Relaxed structures: Pt3Ag3Te8

In Pt3Ag3Te8, one Te atom in 16 (next to 1 Ag and 3 Pt) was replaced by P, Se or I. All runs used one cell of 28 atoms, in which the atoms and the lattice relaxed.

Pt3Ag3Te8 (R-3m), relaxed in r2SCAN:
{"group": "R-3m", "cell": {"a": 8.178, "c": 20.016}, "sites": [["Ag", "3a", 0, 0, 0], ["Ag", "6c", 0, 0, 0.3789], ["Pt", "9d", 0, 0.5, 0.5], ["Te", "6c", 0, 0, 0.2354], ["Te", "18h", 0.0301, 0.515, 0.7592]]}

Pt3Ag3Te8 (R-3m), relaxed in PBEsol:
{"group": "R-3m", "cell": {"a": 8.104, "c": 19.72}, "sites": [["Ag", "3a", 0, 0, 0], ["Ag", "6c", 0, 0, 0.3783], ["Pt", "9d", 0, 0.5, 0.5], ["Te", "6c", 0, 0, 0.236], ["Te", "18h", 0.0301, 0.5151, 0.7585]]}

P substituting for Te (next to 1 Ag and 3 Pt) in Pt3Ag3Te8 (R-3m), 1 in 16, relaxed in r2SCAN:
28
Lattice="-8.0715 0 0 -4.0358 6.9902 0 4.0358 2.3301 -13.372" pbc="T T T"
Ag -4.036 2.33 -13.362
Ag -4.036 6.99 -12.491
Te -4.036 4.444 -11.475
Te -6.24 8.263 -11.475
Te -1.831 8.263 -11.475
Te 0 4.66 -11.325
Pt -5.975 3.45 -9.955
Pt -2.096 3.45 -9.955
Pt -8.072 7.081 -9.955
P -4.036 2.33 -8.897
Te 0 2.533 -8.469
Te -6.229 5.724 -8.469
Te -1.842 5.724 -8.469
Ag -4.036 6.99 -7.52
Ag -8.072 4.66 -6.606
Ag -4.036 2.33 -6.409
Te -6.159 3.556 -4.842
Te -1.913 3.556 -4.842
Te -8.072 6.869 -4.842
Te -4.036 6.99 -4.711
Pt 0 2.325 -3.356
Pt -6.049 5.828 -3.356
Pt -2.023 5.828 -3.356
Te -8.072 4.66 -1.982
Te -6.217 1.071 -1.852
Te -1.855 1.071 -1.852
Te -4.036 4.849 -1.852
Ag -4.036 2.33 -0.743

P substituting for Te (next to 1 Ag and 3 Pt) in Pt3Ag3Te8 (R-3m), 1 in 16, relaxed in PBEsol:
28
Lattice="-8.0019 0 0 -4.001 6.9299 0 4.001 2.31 -13.1664" pbc="T T T"
Ag -4.001 2.31 -13.16
Ag -4.001 6.93 -12.309
Te -4.001 4.406 -11.318
Te -6.187 8.192 -11.318
Te -1.815 8.192 -11.318
Te 0 4.62 -11.146
Pt -5.926 3.421 -9.797
Pt -2.076 3.421 -9.797
Pt -8.002 7.017 -9.797
P -4.001 2.31 -8.749
Te 0 2.515 -8.324
Te -6.179 5.673 -8.324
Te -1.823 5.673 -8.324
Ag -4.001 6.93 -7.406
Ag -8.002 4.62 -6.499
Ag -4.001 2.31 -6.286
Te -6.1 3.522 -4.785
Te -1.902 3.522 -4.785
Te -8.002 6.816 -4.785
Te -4.001 6.93 -4.657
Pt 0 2.305 -3.309
Pt -5.997 5.777 -3.309
Pt -2.005 5.777 -3.309
Te -8.002 4.62 -1.939
Te -6.163 1.062 -1.811
Te -1.839 1.062 -1.811
Te -4.001 4.807 -1.811
Ag -4.001 2.31 -0.729

P substituting for Te (next to 1 Ag and 3 Pt) in Pt3Ag3Te8 (R-3m), 1 in 16, relaxed in HSE06:
28
Lattice="-8.0653 0 0 -4.0326 6.9847 0 4.0326 2.3282 -13.3792" pbc="T T T"
Ag -4.033 2.328 -13.374
Ag -4.033 6.985 -12.385
Te -4.033 4.42 -11.459
Te -6.254 8.267 -11.459
Te -1.811 8.267 -11.459
Te 0 4.656 -11.312
Pt -5.979 3.452 -9.967
Pt -2.086 3.452 -9.967
Pt -8.065 7.066 -9.967
P -4.033 2.328 -8.922
Te 0 2.544 -8.498
Te -6.236 5.713 -8.498
Te -1.83 5.713 -8.498
Ag -4.033 6.985 -7.561
Ag -8.065 4.656 -6.618
Ag -4.033 2.328 -6.395
Te -6.17 3.562 -4.825
Te -1.895 3.562 -4.825
Te -8.065 6.845 -4.825
Te -4.033 6.985 -4.682
Pt 0 2.326 -3.36
Pt -6.047 5.822 -3.36
Pt -2.018 5.822 -3.36
Te -8.065 4.656 -2.019
Te -6.222 1.064 -1.878
Te -1.843 1.064 -1.878
Te -4.033 4.857 -1.878
Ag -4.033 2.328 -0.771

Se substituting for Te (next to 1 Ag and 3 Pt) in Pt3Ag3Te8 (R-3m), 1 in 16, relaxed in r2SCAN:
28
Lattice="-8.1256 0 0 -4.0628 7.037 0 4.0628 2.3457 -13.3494" pbc="T T T"
Ag -4.063 2.346 -13.33
Ag -4.063 7.037 -12.471
Te -4.063 4.489 -11.478
Te -6.27 8.311 -11.478
Te -1.856 8.311 -11.478
Te 0 4.691 -11.334
Pt -6.091 3.517 -9.989
Pt -2.035 3.517 -9.989
Pt -8.126 7.041 -9.989
Se -4.063 2.346 -8.747
Te 0 2.555 -8.493
Te -6.276 5.759 -8.493
Te -1.85 5.759 -8.493
Ag -4.063 7.037 -7.541
Ag -8.126 4.691 -6.632
Ag -4.063 2.346 -6.074
Te -6.24 3.602 -4.825
Te -1.886 3.602 -4.825
Te -8.126 6.869 -4.825
Te -4.063 7.037 -4.711
Pt 0 2.346 -3.342
Pt -6.095 5.864 -3.342
Pt -2.031 5.864 -3.342
Te -8.126 4.691 -1.973
Te -6.272 1.07 -1.843
Te -1.853 1.07 -1.843
Te -4.063 4.897 -1.843
Ag -4.063 2.346 -0.847

Se substituting for Te (next to 1 Ag and 3 Pt) in Pt3Ag3Te8 (R-3m), 1 in 16, relaxed in PBEsol:
28
Lattice="-8.0525 0 0 -4.0262 6.9736 0 4.0262 2.3245 -13.1587" pbc="T T T"
Ag -4.026 2.325 -13.142
Ag -4.026 6.974 -12.302
Te -4.026 4.446 -11.328
Te -6.215 8.237 -11.328
Te -1.838 8.237 -11.328
Te 0 4.649 -11.182
Pt -6.033 3.483 -9.843
Pt -2.02 3.483 -9.843
Pt -8.052 6.982 -9.843
Se -4.026 2.325 -8.62
Te 0 2.534 -8.356
Te -6.221 5.706 -8.356
Te -1.831 5.706 -8.356
Ag -4.026 6.974 -7.429
Ag -8.052 4.649 -6.537
Ag -4.026 2.325 -5.984
Te -6.183 3.57 -4.773
Te -1.869 3.57 -4.773
Te -8.052 6.808 -4.773
Te -4.026 6.974 -4.656
Pt 0 2.325 -3.296
Pt -6.04 5.811 -3.296
Pt -2.013 5.811 -3.296
Te -8.052 4.649 -1.933
Te -6.216 1.06 -1.804
Te -1.837 1.06 -1.804
Te -4.026 4.853 -1.804
Ag -4.026 2.325 -0.816

I substituting for Te (next to 1 Ag and 3 Pt) in Pt3Ag3Te8 (R-3m), 1 in 16, relaxed in r2SCAN:
28
Lattice="-8.2123 0 0 -4.1061 7.112 0 4.1061 2.3707 -13.34" pbc="T T T"
Ag -4.106 7.112 -12.374
Te -4.106 4.511 -11.503
Te 0 4.741 -11.495
Te -6.358 8.412 -11.503
Te -1.854 8.412 -11.503
Pt -1.996 3.589 -10.098
Pt 1.996 3.589 -10.098
Pt 0 7.046 -10.098
Te 0 2.584 -8.614
Te -6.344 5.82 -8.614
Te -1.869 5.82 -8.614
I -4.106 2.371 -8.275
Ag -4.106 7.112 -7.596
Ag 0 4.741 -6.764
Ag -4.106 2.371 -5.204
Te -6.391 3.69 -4.828
Te -1.821 3.69 -4.828
Te -8.212 6.844 -4.828
Te -4.106 7.112 -4.709
Pt -8.212 2.389 -3.33
Pt -10.249 5.917 -3.33
Pt -6.175 5.917 -3.33
Te -8.212 4.741 -1.955
Te -6.352 1.074 -1.858
Te -1.86 1.074 -1.858
Te -4.106 4.964 -1.858
Ag -4.106 2.371 -1.01
Ag -4.106 7.112 -0.016

I substituting for Te (next to 1 Ag and 3 Pt) in Pt3Ag3Te8 (R-3m), 1 in 16, relaxed in PBEsol:
28
Lattice="-8.1264 0 0 -4.0632 7.0377 0 4.0632 2.3459 -13.1557" pbc="T T T"
Ag -4.063 7.038 -12.245
Te -4.063 4.47 -11.352
Te -6.287 8.322 -11.352
Te -1.839 8.322 -11.352
Te 0 4.692 -11.323
Pt -1.989 3.544 -9.94
Pt 1.989 3.544 -9.94
Pt 0 6.988 -9.94
Te 0 2.553 -8.46
Te -6.274 5.761 -8.46
Te -1.852 5.761 -8.46
I -4.063 2.346 -8.223
Ag -4.063 7.038 -7.463
Ag 0 4.692 -6.651
Ag -4.063 2.346 -5.303
Te -6.319 3.648 -4.773
Te -1.808 3.648 -4.773
Te -8.126 6.779 -4.773
Te -4.063 7.038 -4.648
Pt -8.126 2.36 -3.281
Pt -10.146 5.858 -3.281
Pt -6.107 5.858 -3.281
Te -8.126 4.692 -1.914
Te -6.285 1.063 -1.816
Te -1.841 1.063 -1.816
Te -4.063 4.912 -1.816
Ag -4.063 2.346 -0.956
Ag -4.063 7.038 -0.011
